Relaxed structures: CaRuFeP2

In CaRuFeP2, one P atom in 10 was replaced by As, Se or Te. All runs used one cell of 25 atoms, in which the atoms and the lattice relaxed.

CaRuFeP2 (I-4m2), relaxed in r2SCAN+rVV10:
{"group": "I-4m2", "cell": {"a": 3.923, "c": 9.784}, "sites": [["Ca", "2a", 0, 0, 0], ["Fe", "2c", 0, 0.5, 0.25], ["P", "4e", 0, 0, 0.3646], ["Ru", "2d", 0, 0.5, 0.75]]}

CaRuFeP2 (I-4m2), relaxed in HSE06:
{"group": "I-4m2", "cell": {"a": 3.928, "c": 9.716}, "sites": [["Ca", "2a", 0, 0, 0], ["Fe", "2c", 0, 0.5, 0.25], ["P", "4e", 0, 0, 0.3624], ["Ru", "2d", 0, 0.5, 0.75]]}

As substituting for P in CaRuFeP2 (I-4m2), 1 in 10, relaxed in r2SCAN:
25
Lattice="1.9711 -5.9107 -4.9947 -1.9711 5.9107 -4.9947 5.9135 1.9703 4.9947" pbc="T T T"
Fe 1.943 -0.001 -7.522
Ru 0 1.97 -7.494
P 0.003 0.001 -6.384
Ca 1.95 -1.999 -4.99
Ca 1.946 1.993 -4.991
P 3.94 -3.941 -3.617
P 0.003 -0.003 -3.621
P 3.942 0 -3.572
P -0.003 3.944 -3.621
P 3.944 3.941 -3.617
Fe 3.94 -1.969 -2.494
Ru 1.968 0.001 -2.495
Ru 5.917 -0.001 -2.495
Fe 0 1.97 -2.506
Fe 3.945 1.969 -2.494
Ru 1.971 3.918 -2.529
P 1.968 -1.971 -1.389
P 5.917 -1.974 -1.392
P 1.968 1.974 -1.392
As 1.971 5.911 -1.248
Ca 0.021 0.028 0.005
Ca 3.942 0 -0.009
Ca 3.967 3.918 0.004
Fe 5.942 0.001 2.467
Ru 3.942 1.993 2.466

As substituting for P in CaRuFeP2 (I-4m2), 1 in 10, relaxed in PBEsol:
25
Lattice="1.9637 -5.8887 -4.8613 -1.9637 5.8887 -4.8613 5.8911 1.9629 4.8613" pbc="T T T"
Fe 1.934 0 -7.331
Ru 0 1.963 -7.296
P 0.006 0.004 -6.164
Ca 1.973 -5.869 -4.856
Ca 1.954 -1.982 -4.856
Ca 1.946 1.973 -4.86
P 3.923 -3.923 -3.571
P 0.005 0 -3.575
P -0.005 3.925 -3.575
P 3.932 3.923 -3.571
P 3.927 0 -3.488
Ru 1.964 3.897 -2.472
Fe 3.925 -1.964 -2.418
Ru 1.954 0.001 -2.418
Ru 5.901 -0.001 -2.418
Fe 0 1.963 -2.438
Fe 3.93 1.964 -2.418
P 1.958 -1.967 -1.302
P 5.897 -1.969 -1.303
P 1.957 1.969 -1.303
As 1.964 5.889 -1.203
Ca 3.927 0 -0.008
Ca 3.945 3.915 0.002
Fe 5.92 0.001 2.392
Ru 3.927 1.992 2.39

As substituting for P in CaRuFeP2 (I-4m2), 1 in 10, relaxed in r2SCAN+rVV10:
25
Lattice="1.9677 -5.9008 -4.9322 -1.9677 5.9008 -4.9322 5.9032 1.967 4.9322" pbc="T T T"
Fe 1.939 -0.001 -7.432
Ru 0 1.967 -7.401
P 0.004 0.002 -6.283
Ca 1.984 -5.877 -4.927
Ca 1.952 -1.991 -4.927
Ca 1.947 1.984 -4.929
P 3.932 -3.933 -3.592
P 0.004 -0.002 -3.597
P -0.004 3.936 -3.597
P 3.938 3.933 -3.592
P 3.935 0 -3.533
Fe 3.933 -1.966 -2.459
Ru 1.962 0.001 -2.459
Ru 5.909 -0.001 -2.459
Fe 0 1.967 -2.474
Fe 3.938 1.966 -2.459
Ru 1.968 3.909 -2.501
P 1.964 -1.969 -1.351
P 5.908 -1.972 -1.353
P 1.963 1.972 -1.353
As 1.968 5.901 -1.228
Ca 3.935 0 -0.009
Ca 3.957 3.917 0.003
Fe 5.932 0.001 2.432
Ru 3.936 1.992 2.431

As substituting for P in CaRuFeP2 (I-4m2), 1 in 10, relaxed in HSE06:
25
Lattice="1.9706 -5.912 -4.8957 -1.9706 5.912 -4.8957 5.9121 1.9707 4.8957" pbc="T T T"
Fe 1.944 -0.001 -7.37
Ru 0 1.971 -7.347
P 0.005 0 -6.264
Ca 1.948 -1.999 -4.89
Ca 1.945 1.993 -4.892
P 3.941 -3.943 -3.541
P 0.001 -0.004 -3.545
P 3.941 0 -3.498
P -0.001 3.946 -3.545
P 3.942 3.943 -3.541
Fe 0 1.971 -2.457
Ru 1.971 3.919 -2.475
Fe 3.939 -1.969 -2.447
Ru 1.968 0.002 -2.447
Ru 5.915 -0.002 -2.447
Fe 3.944 1.969 -2.447
P 1.966 -1.971 -1.368
P 5.916 -1.975 -1.371
P 1.967 1.975 -1.371
As 1.971 5.912 -1.222
Ca 0.022 0.028 0.005
Ca 3.941 0 -0.01
Ca 3.967 3.919 0.003
Fe 5.939 0.001 2.421
Ru 3.941 1.993 2.421

Se substituting for P in CaRuFeP2 (I-4m2), 1 in 10, relaxed in r2SCAN:
25
Lattice="1.9628 -5.8959 -5.0963 -1.9628 5.8959 -5.0963 5.889 1.9655 5.0963" pbc="T T T"
Fe 1.94 0 -7.724
Ru 0 1.965 -7.649
P 0.026 0.015 -6.509
Ca 1.963 -5.876 -5.086
Ca 1.963 -1.985 -5.086
Ca 1.953 1.968 -5.094
P 3.911 -3.916 -3.699
P 0.02 0.009 -3.708
P -0.02 3.922 -3.708
P 3.941 3.916 -3.699
P 3.926 0 -3.514
Fe 0 1.965 -2.577
Ru 1.962 3.902 -2.629
Fe 3.925 -1.971 -2.497
Ru 1.94 -0.001 -2.493
Ru 5.912 0.001 -2.493
Fe 3.927 1.971 -2.497
P 1.937 -1.98 -1.412
P 5.907 -1.994 -1.424
P 1.945 1.994 -1.424
Se 1.963 5.896 -1.342
Ca 3.926 0 -0.024
Ca 3.936 3.928 0.002
Fe 5.912 0 2.469
Ru 3.927 1.994 2.467

Se substituting for P in CaRuFeP2 (I-4m2), 1 in 10, relaxed in PBEsol:
25
Lattice="1.9594 -5.8839 -4.9013 -1.9594 5.8839 -4.9013 5.878 1.9613 4.9013" pbc="T T T"
Fe 1.94 0.001 -7.419
Ru 0 1.961 -7.356
P 0.018 0.014 -6.204
Ca 1.966 -1.973 -4.892
Ca 1.956 1.957 -4.901
Ca 5.871 1.973 -4.892
P 3.904 -3.912 -3.615
P 0.012 0.011 -3.625
P -0.012 3.911 -3.625
P 3.933 3.912 -3.615
P 3.919 0 -3.411
Fe 0 1.961 -2.468
Ru 1.959 3.89 -2.523
Fe 3.919 -1.968 -2.411
Ru 1.93 -0.003 -2.407
Ru 5.907 0.003 -2.407
Fe 3.918 1.968 -2.411
P 1.941 -1.975 -1.303
P 5.895 -1.979 -1.31
P 1.942 1.979 -1.31
Se 1.959 5.884 -1.257
Ca 3.919 0 -0.021
Ca 3.922 3.927 0.001
Fe 5.898 -0.001 2.383
Ru 3.919 1.994 2.379

Se substituting for P in CaRuFeP2 (I-4m2), 1 in 10, relaxed in r2SCAN+rVV10:
25
Lattice="1.9615 -5.8911 -4.9992 -1.9615 5.8911 -4.9992 5.8846 1.9638 4.9992" pbc="T T T"
Fe 1.939 0.001 -7.575
Ru 0 1.964 -7.502
P 0.022 0.014 -6.358
Ca 1.967 -1.977 -4.99
Ca 1.958 1.961 -4.998
P 3.908 -3.915 -3.655
P 0.016 0.01 -3.666
P -0.016 3.917 -3.666
P 3.938 3.915 -3.655
P 3.923 0 -3.456
Ru 1.961 3.897 -2.578
Fe 3.923 -1.969 -2.452
Fe 0 1.964 -2.522
Fe 3.923 1.969 -2.452
Ru 1.935 -0.002 -2.449
Ru 5.911 0.002 -2.449
P 1.939 -1.978 -1.359
P 5.902 -1.987 -1.369
P 1.944 1.987 -1.369
Se 1.962 5.891 -1.302
Ca 7.841 -3.914 0.009
Ca 3.923 0 -0.023
Ca 3.927 3.93 0.001
Fe 5.907 -0.001 2.423
Ru 3.924 1.995 2.421

Se substituting for P in CaRuFeP2 (I-4m2), 1 in 10, relaxed in HSE06:
25
Lattice="1.9656 -5.9038 -4.9436 -1.9656 5.9038 -4.9436 5.8969 1.968 4.9436" pbc="T T T"
Fe 1.948 0 -7.476
Ru 0 1.968 -7.415
P 0.019 0.01 -6.308
Ca 1.969 -5.883 -4.936
Ca 1.962 -1.988 -4.936
Ca 1.957 1.973 -4.943
P 3.918 -3.929 -3.591
P 0.009 0.01 -3.607
P -0.009 3.926 -3.607
P 3.945 3.929 -3.591
P 3.931 0 -3.41
Fe 0 1.968 -2.498
Ru 1.966 3.911 -2.535
Fe 3.932 -1.97 -2.435
Ru 1.945 -0.003 -2.438
Ru 5.918 0.003 -2.438
Fe 3.93 1.97 -2.435
P 1.946 -1.978 -1.365
P 5.913 -1.987 -1.378
P 1.949 1.987 -1.378
Se 1.966 5.904 -1.285
Ca 3.931 0 -0.021
Ca 3.94 3.93 0
Fe 5.915 0.001 2.411
Ru 3.931 1.993 2.408

Te substituting for P in CaRuFeP2 (I-4m2), 1 in 10, relaxed in r2SCAN:
25
Lattice="1.9763 -5.9283 -5.1382 -1.9763 5.9283 -5.1382 5.93 1.9765 5.1382" pbc="T T T"
Fe 1.919 0.001 -7.818
Ru 0 1.976 -7.706
P 0.019 0.01 -6.59
Ca 2.037 -5.846 -5.115
Ca 1.916 -2.058 -5.115
Ca 1.904 2.038 -5.124
P 3.934 -3.931 -3.715
P 0.03 0.006 -3.73
P -0.029 3.946 -3.73
P 3.973 3.932 -3.715
P 3.953 0 -3.512
Ru 1.974 3.9 -2.687
Fe 0 1.976 -2.593
Fe 3.95 -1.976 -2.523
Ru 1.958 0.001 -2.524
Ru 5.949 -0.001 -2.524
Fe 3.957 1.977 -2.523
P 1.957 -1.986 -1.451
P 5.947 -2.002 -1.465
P 1.959 2.002 -1.465
Te 1.977 5.929 -1.208
Ca 3.953 0 -0.023
Ca 4.026 3.89 0.014
Fe 5.987 0 2.458
Ru 3.956 2.028 2.451

Te substituting for P in CaRuFeP2 (I-4m2), 1 in 10, relaxed in PBEsol:
25
Lattice="1.9713 -5.914 -4.9588 -1.9713 5.914 -4.9588 5.9143 1.9714 4.9588" pbc="T T T"
Fe 1.913 0.002 -7.547
Ru 0 1.971 -7.443
P 0.02 0.013 -6.303
Ca 1.911 2.015 -4.95
Ca 2.014 -5.847 -4.937
Ca 1.929 -2.038 -4.937
P 0.026 0.009 -3.66
P -0.026 3.933 -3.66
P 3.924 -3.92 -3.646
P 3.962 3.92 -3.646
P 3.943 0 -3.397
Ru 1.97 3.879 -2.596
Fe 0 1.971 -2.5
Fe 3.94 -1.976 -2.432
Ru 1.943 0 -2.432
Ru 5.943 0 -2.432
Fe 3.946 1.976 -2.432
P 1.951 -1.985 -1.344
P 5.934 -1.992 -1.349
P 1.952 1.992 -1.349
Te 1.972 5.914 -1.155
Ca 3.943 0 -0.018
Ca 4.003 3.899 0.009
Fe 5.973 -0.002 2.37
Ru 3.945 2.035 2.363

Te substituting for P in CaRuFeP2 (I-4m2), 1 in 10, relaxed in r2SCAN+rVV10:
25
Lattice="1.9739 -5.9218 -5.0551 -1.9739 5.9218 -5.0551 5.9225 1.9742 5.0551" pbc="T T T"
Fe 1.916 0.001 -7.693
Ru 0 1.974 -7.583
P 0.019 0.011 -6.46
Ca 2.027 -5.848 -5.033
Ca 1.921 -2.048 -5.033
Ca 1.908 2.028 -5.043
P 3.929 -3.926 -3.68
P 0.028 0.007 -3.694
P -0.028 3.941 -3.694
P 3.967 3.927 -3.68
P 3.948 0 -3.462
Ru 1.972 3.891 -2.644
Fe 3.945 -1.975 -2.481
Ru 1.952 0.001 -2.483
Ru 5.944 -0.001 -2.483
Fe 0 1.974 -2.549
Fe 3.952 1.976 -2.481
P 1.955 -1.985 -1.405
P 5.94 -1.997 -1.414
P 1.956 1.997 -1.414
Te 1.974 5.922 -1.184
Ca 3.948 0 -0.02
Ca 4.014 3.894 0.012
Fe 5.98 -0.001 2.417
Ru 3.951 2.031 2.412

Te substituting for P in CaRuFeP2 (I-4m2), 1 in 10, relaxed in HSE06:
25
Lattice="1.9777 -5.9365 -5.0027 -1.9777 5.9365 -5.0027 5.9332 1.9789 5.0027" pbc="T T T"
Fe 1.927 0 -7.6
Ru 0 1.979 -7.509
P 0.017 0.008 -6.423
Ca 1.917 -2.055 -4.982
Ca 1.905 2.039 -4.992
P 3.941 -3.941 -3.621
P 0.02 0.006 -3.63
P 3.97 3.941 -3.621
P -0.02 3.952 -3.63
P 3.955 0 -3.426
Ru 1.978 3.905 -2.597
Fe 3.953 -1.977 -2.469
Ru 1.961 0.001 -2.471
Ru 5.949 -0.001 -2.471
Fe 0 1.979 -2.519
Fe 3.958 1.977 -2.469
P 1.961 -1.987 -1.42
P 5.948 -1.996 -1.421
P 1.963 1.996 -1.421
Te 1.978 5.937 -1.166
Ca 3.955 0 -0.017
Ca 0.061 0.076 0.021
Ca 4.028 3.898 0.011
Fe 5.984 0 2.405
Ru 3.955 2.031 2.406
